Relaxed structures: LuF3

In LuF3, every Lu atom was replaced by Sc, Y or In. Each began in the structure of LuF3, and the atoms and the lattice relaxed within its symmetry.

InF3 (P-3m1), unstable to distortion according to a learned potential, relaxed in PBEsol (VASP) (doubtful):
{"group": "P-3m1", "cell": {"a": 3.787, "c": 4.148}, "sites": [["F", "1a", 0, 0, 0], ["F", "2d", "1/3", "2/3", 0.6212], ["In", "1b", 0, 0, 0.5]]}

InF3 (P-3m1), held on the lattice of LuF3, relaxed in PBEsol (VASP) (doubtful):
{"group": "P-3m1", "cell": {"a": 3.808, "c": 4.204}, "sites": [["F", "1a", 0, 0, 0], ["F", "2d", "1/3", "2/3", 0.6162], ["In", "1b", 0, 0, 0.5]]}
